Relaxed structures: FeCo14Ge

One point defect at a time was put into FeCo14Ge: Co vacancy (site 2 of 5); O interstitial. The perfect cell has 32 atoms. Its lattice was held, and the atoms relaxed.

FeCo14Ge (P4/mmm), spin-polarized, relaxed in PBEsol:
{"group": "P4/mmm", "cell": {"a": 4.916, "c": 7.001}, "sites": [["Co", "1b", 0, 0, 0.5], ["Co", "1d", 0.5, 0.5, 0.5], ["Co", "2e", 0, 0.5, 0.5], ["Co", "2f", 0, 0.5, 0], ["Co", "8r", 0.2477, 0.2477, 0.2558], ["Fe", "1a", 0, 0, 0], ["Ge", "1c", 0.5, 0.5, 0]]}

A neutral Co vacancy (site 2 of 5) in FeCo14Ge (P4/mmm), 32-atom cell, spin-polarized, relaxed in PBEsol:
{"group": "I4/mmm", "cell": {"a": 6.952, "c": 14.002}, "sites": [["Co", "2a", 0, 0, 0], ["Co", "4c", 0, 0.5, 0], ["Co", "8f", 0.25, 0.25, 0.25], ["Co", "8h", 0.2474, 0.2474, 0.5], ["Co", "16n", 0, 0.2484, 0.3793], ["Co", "16n", 0, 0.2531, 0.1217], ["Fe", "4d", 0, 0.5, 0.25], ["Ge", "4e", 0, 0, 0.2491]]}

A neutral O interstitial in FeCo14Ge (P4/mmm), 32-atom cell, spin-polarized, relaxed in PBEsol:
{"group": "I4mm", "cell": {"a": 6.952, "c": 14.002}, "sites": [["Co", "2a", 0, 0, 0.2367], ["Co", "2a", 0, 0, 0.7487], ["Co", "4b", 0, 0.5, 0.2497], ["Co", "8c", 0.2475, 0.2475, 0.5005], ["Co", "8c", 0.248, 0.248, 0.7481], ["Co", "8d", 0, 0.2495, 0.8723], ["Co", "8d", 0, 0.2534, 0.1255], ["Co", "8d", 0, 0.259, 0.6308], ["Co", "8d", 0, 0.269, 0.3728], ["Fe", "4b", 0, 0.5, 0.0001], ["Ge", "2a", 0, 0, 0.5228], ["Ge", "2a", 0, 0, 0.9999], ["O", "2a", 0, 0, 0.367]]}
